Relaxed structures: Hg3SSeTe

One point defect at a time was put into Hg3SSeTe: Se-on-Te antisite; Hg vacancy (next to 2 Se and 2 Te); Hg vacancy (next to 2 S and 2 Se). The perfect cell has 30 atoms. Its lattice was held, and the atoms relaxed.

Hg3SSeTe (Imm2), relaxed in r2SCAN+D4:
{"group": "Imm2", "cell": {"a": 4.413, "b": 4.414, "c": 18.397}, "sites": [["Hg", "2a", 0, 0, 0.3278], ["Hg", "2a", 0, 0, 0.6799], ["Hg", "2a", 0, 0, 0.9922], ["S", "2b", 0, 0.5, 0.7544], ["Se", "2b", 0, 0.5, 0.4097], ["Te", "2b", 0, 0.5, 0.086]]}

A neutral Se-on-Te antisite in Hg3SSeTe (Imm2), 30-atom cell, relaxed in r2SCAN:
30
Lattice="-4.4285 -8.86 0 -8.857 4.43 0 2.2143 -6.645 -9.2412" pbc="T T T"
Te -2.173 -8.881 -7.663
Te -2.256 -4.409 -7.663
Te -2.237 -13.337 -7.648
Te -6.62 -8.813 -7.648
Se -6.643 -4.43 -7.64
Hg -8.771 -4.418 -5.985
Hg -4.514 -4.442 -5.985
Hg -8.857 -8.86 -5.937
Hg -4.388 -8.873 -5.915
Hg -0.04 -4.417 -5.915
S -8.818 -6.633 -4.568
S -4.433 -6.632 -4.558
S -8.853 -2.228 -4.558
S -4.468 -2.227 -4.568
S -4.429 -11.075 -4.526
Hg -11.021 -6.628 -3.21
Hg -2.214 -6.645 -3.182
Hg -2.264 -2.232 -3.21
Hg -6.624 -6.679 -3.15
Hg -6.662 -2.181 -3.15
Se -11.095 -4.435 -1.652
Se -6.643 -4.43 -1.669
Se -2.191 -4.425 -1.652
Se -6.659 0.038 -1.644
Se -2.198 -0.038 -1.644
Hg -4.423 -4.475 -0.149
Hg -8.863 -4.385 -0.149
Hg -4.429 0 -0.14
Hg -8.861 0.109 -0.069
Hg -8.853 4.321 -0.069

A neutral Se-on-Te antisite in Hg3SSeTe (Imm2), 30-atom cell, relaxed in PBEsol:
30
Lattice="-4.3882 -8.7773 0 -8.7765 4.3887 0 2.1941 -6.583 -9.17" pbc="T T T"
Te -2.213 -13.208 -7.59
Te -2.156 -8.795 -7.602
Te -6.563 -8.735 -7.59
Se -6.582 -4.389 -7.581
Te -2.232 -4.371 -7.602
Hg -8.776 -8.777 -5.885
Hg -4.355 -8.785 -5.871
Hg -8.692 -4.382 -5.938
Hg -4.472 -4.395 -5.938
Hg -0.034 -4.381 -5.871
S -4.388 -10.972 -4.499
S -8.741 -6.571 -4.532
S -4.392 -6.569 -4.525
S -8.773 -2.208 -4.525
S -4.424 -2.206 -4.532
Hg -10.93 -6.566 -3.183
Hg -2.194 -6.583 -3.159
Hg -2.235 -2.211 -3.183
Hg -6.565 -6.612 -3.133
Hg -6.6 -2.165 -3.133
Se -6.582 -4.389 -1.653
Se -10.994 -4.393 -1.636
Se -2.17 -4.384 -1.636
Se -6.599 0.035 -1.631
Se -2.177 -0.035 -1.631
Hg -8.782 -4.352 -0.146
Hg -4.383 -4.426 -0.146
Hg -4.388 0 -0.142
Hg -8.778 0.105 -0.066
Hg -8.775 4.284 -0.066

A neutral Se-on-Te antisite in Hg3SSeTe (Imm2), 30-atom cell, relaxed in r2SCAN+D4:
30
Lattice="-4.4133 -8.8285 0 -8.8266 4.4143 0 2.2067 -6.6214 -9.1984" pbc="T T T"
Te -2.232 -13.292 -7.612
Te -2.164 -8.852 -7.627
Te -6.594 -8.78 -7.612
Se -6.62 -4.414 -7.603
Te -2.249 -4.391 -7.627
Hg -8.741 -4.4 -5.954
Hg -4.499 -4.428 -5.954
Hg -8.827 -8.829 -5.912
Hg -4.371 -8.843 -5.885
Hg -0.043 -4.4 -5.885
S -4.413 -11.036 -4.502
S -8.785 -6.609 -4.549
S -4.417 -6.61 -4.536
S -8.823 -2.219 -4.536
S -4.455 -2.219 -4.549
Hg -10.979 -6.604 -3.199
Hg -2.207 -6.621 -3.169
Hg -2.261 -2.225 -3.199
Hg -6.601 -6.658 -3.134
Hg -6.639 -2.171 -3.134
Se -6.62 -4.414 -1.663
Se -11.057 -4.42 -1.645
Se -2.183 -4.409 -1.645
Se -6.636 0.041 -1.637
Se -2.191 -0.041 -1.637
Hg -4.408 -4.462 -0.15
Hg -8.832 -4.366 -0.15
Hg -4.413 0 -0.138
Hg -8.831 0.111 -0.07
Hg -8.822 4.304 -0.07

A neutral Hg vacancy (next to 2 Se and 2 Te) in Hg3SSeTe (Imm2), 30-atom cell, relaxed in r2SCAN:
29
Lattice="-4.4285 -8.86 0 -8.857 4.43 0 2.2143 -6.645 -9.2412" pbc="T T T"
Te -2.164 -12.466 -7.634
Te -2.265 -9.684 -7.634
Te -6.643 -8.86 -7.604
Te -2.017 -4.546 -7.63
Te -6.84 -4.314 -7.63
Hg -4.429 -4.43 -6.272
Hg -4.434 -9.076 -5.818
Hg -8.852 -8.644 -5.818
Hg -9.184 -4.512 -5.749
Hg 0.327 -4.348 -5.749
S -4.34 -6.679 -4.711
S -4.517 -2.181 -4.711
S -8.857 -2.215 -4.593
S -4.532 -11.131 -4.288
S -8.753 -6.589 -4.288
Hg -2.226 -6.365 -3.226
Hg -6.631 -2.495 -3.226
Hg -11.071 -6.645 -3.059
Hg -6.297 -6.39 -3.107
Hg -2.56 -2.47 -3.107
Se -6.643 -8.86 -1.873
Se -10.983 -4.322 -1.702
Se -6.731 -0.108 -1.702
Se -2.393 -4.467 -1.462
Se -6.465 -4.393 -1.462
Hg 0.03 -0.385 -0.548
Hg -4.458 0.385 -0.548
Hg -8.765 -4.468 -0.112
Hg -8.949 0.038 -0.112

A neutral Hg vacancy (next to 2 Se and 2 Te) in Hg3SSeTe (Imm2), 30-atom cell, relaxed in PBEsol:
29
Lattice="-4.3882 -8.7773 0 -8.7765 4.3887 0 2.1941 -6.583 -9.17" pbc="T T T"
Te -2.156 -12.369 -7.641
Te -2.232 -9.574 -7.641
Te -2.077 -4.489 -7.559
Te -6.699 -4.289 -7.559
Te -6.582 -8.777 -7.538
Hg -4.388 -4.389 -6.005
Hg -4.329 -8.904 -5.827
Hg -8.836 -8.65 -5.827
Hg -9.008 -4.468 -5.813
Hg 0.231 -4.309 -5.813
S -4.315 -6.613 -4.596
S -8.776 -2.194 -4.587
S -4.462 -2.164 -4.596
S -4.461 -11.002 -4.333
S -8.704 -6.552 -4.333
Hg -2.148 -6.356 -3.157
Hg -6.628 -2.421 -3.157
Hg -10.971 -6.583 -3.075
Hg -6.387 -6.375 -3.095
Hg -2.39 -2.402 -3.095
Se -2.194 0 -1.795
Se -10.847 -4.301 -1.672
Se -6.706 -0.088 -1.672
Se -6.352 -4.362 -1.451
Se -2.424 -4.416 -1.451
Hg 0.054 -0.324 -0.487
Hg -4.442 0.324 -0.487
Hg -8.622 -4.411 -0.11
Hg -8.931 0.022 -0.11

A neutral Hg vacancy (next to 2 Se and 2 Te) in Hg3SSeTe (Imm2), 30-atom cell, relaxed in r2SCAN+D4:
29
Lattice="-4.4133 -8.8285 0 -8.8266 4.4143 0 2.2067 -6.6214 -9.1984" pbc="T T T"
Te -2.157 -12.428 -7.626
Te -2.257 -9.643 -7.626
Te -6.62 -8.829 -7.57
Te -2.009 -4.541 -7.588
Te -6.817 -4.287 -7.588
Hg -4.413 -4.414 -6.232
Hg -4.412 -9.047 -5.799
Hg -8.828 -8.61 -5.799
Hg -9.163 -4.494 -5.732
Hg 0.336 -4.335 -5.732
S -4.321 -6.657 -4.691
S -4.506 -2.171 -4.691
S -8.827 -2.207 -4.571
S -4.514 -11.095 -4.268
S -8.726 -6.562 -4.268
Hg -2.214 -6.33 -3.21
Hg -6.613 -2.499 -3.21
Hg -6.274 -6.37 -3.097
Hg -2.552 -2.458 -3.097
Hg -11.033 -6.621 -3.035
Se -6.62 -8.829 -1.861
Se -10.937 -4.298 -1.692
Se -6.717 -0.117 -1.692
Se -6.425 -4.383 -1.442
Se -2.402 -4.446 -1.442
Hg 0.035 -0.36 -0.532
Hg -4.448 0.36 -0.532
Hg -8.728 -4.462 -0.107
Hg -8.925 0.047 -0.107

A neutral Hg vacancy (next to 2 S and 2 Se) in Hg3SSeTe (Imm2), 30-atom cell, relaxed in r2SCAN:
29
Lattice="-4.4285 -8.86 0 -8.857 4.43 0 2.2143 -6.645 -9.2412" pbc="T T T"
Te -6.693 -8.859 -7.663
Te -2.164 -8.861 -7.663
Te -2.214 -4.43 -7.681
Te -2.191 -13.239 -7.65
Te -6.666 -4.481 -7.65
Hg -4.429 -8.86 -5.968
Hg 0.022 -4.551 -5.871
Hg -4.45 -4.309 -5.871
Hg -8.872 -8.911 -5.76
Hg -8.842 -4.379 -5.76
S -4.352 -11.09 -4.576
S -4.505 -6.63 -4.576
S -8.857 -6.645 -4.488
S -8.875 -2.213 -4.45
S -4.41 -2.217 -4.45
Hg -2.278 -6.59 -3.356
Hg -2.15 -2.27 -3.356
Hg -11.04 -6.676 -2.931
Hg -6.674 -6.614 -2.931
Se -6.644 -4.225 -1.839
Se -6.641 -0.205 -1.839
Se -2.214 -4.43 -1.655
Se -11.062 -4.375 -1.637
Se -2.223 -0.055 -1.637
Hg -4.554 -4.41 -0.27
Hg -8.732 -0.02 -0.27
Hg -8.691 -4.434 -0.209
Hg -4.595 0.004 -0.209
Hg -4.429 -8.86 -0.116

A neutral Hg vacancy (next to 2 S and 2 Se) in Hg3SSeTe (Imm2), 30-atom cell, relaxed in PBEsol:
29
Lattice="-4.3882 -8.7773 0 -8.7765 4.3887 0 2.1941 -6.583 -9.17" pbc="T T T"
Te -2.181 -13.121 -7.584
Te -6.618 -8.775 -7.607
Te -2.158 -8.779 -7.607
Te -6.596 -4.433 -7.584
Te -2.194 -4.389 -7.625
Hg -4.388 -8.777 -5.898
Hg 0 -4.484 -5.811
Hg -4.389 -4.294 -5.811
Hg -8.778 -8.835 -5.748
Hg -8.775 -4.331 -5.748
S -4.329 -10.987 -4.527
S -8.776 -6.583 -4.475
S -4.448 -6.568 -4.527
S -8.797 -2.191 -4.426
S -4.368 -2.198 -4.426
Hg -2.238 -6.546 -3.271
Hg -2.15 -2.231 -3.271
Hg -10.937 -6.648 -2.966
Hg -6.616 -6.518 -2.966
Se -6.586 -4.156 -1.824
Se -6.579 -0.233 -1.824
Se -10.964 -4.363 -1.631
Se -2.194 -4.389 -1.621
Se -2.201 -0.025 -1.631
Hg -4.52 -4.387 -0.255
Hg -8.645 -0.002 -0.255
Hg -8.634 -4.392 -0.216
Hg -4.531 0.004 -0.216
Hg -4.388 -8.777 -0.118

A neutral Hg vacancy (next to 2 S and 2 Se) in Hg3SSeTe (Imm2), 30-atom cell, relaxed in r2SCAN+D4:
29
Lattice="-4.4133 -8.8285 0 -8.8266 4.4143 0 2.2067 -6.6214 -9.1984" pbc="T T T"
Te -2.184 -13.183 -7.62
Te -6.679 -8.834 -7.621
Te -2.147 -8.823 -7.621
Te -6.643 -4.474 -7.62
Te -2.207 -4.414 -7.648
Hg -4.413 -8.829 -5.942
Hg 0.026 -4.545 -5.844
Hg -4.439 -4.284 -5.844
Hg -8.853 -8.88 -5.719
Hg -8.8 -4.363 -5.719
S -4.34 -11.053 -4.557
S -4.487 -6.604 -4.557
S -8.827 -6.621 -4.457
S -8.819 -2.203 -4.408
S -4.421 -2.211 -4.408
Hg -2.264 -6.568 -3.347
Hg -2.149 -2.26 -3.347
Hg -11.012 -6.662 -2.911
Hg -6.641 -6.581 -2.911
Se -6.622 -4.18 -1.853
Se -6.618 -0.234 -1.853
Se -11.023 -4.362 -1.631
Se -2.207 -4.414 -1.649
Se -2.216 -0.052 -1.631
Hg -4.545 -4.378 -0.276
Hg -8.695 -0.037 -0.276
Hg -8.651 -4.417 -0.215
Hg -4.589 0.003 -0.215
Hg -4.413 -8.829 -0.114
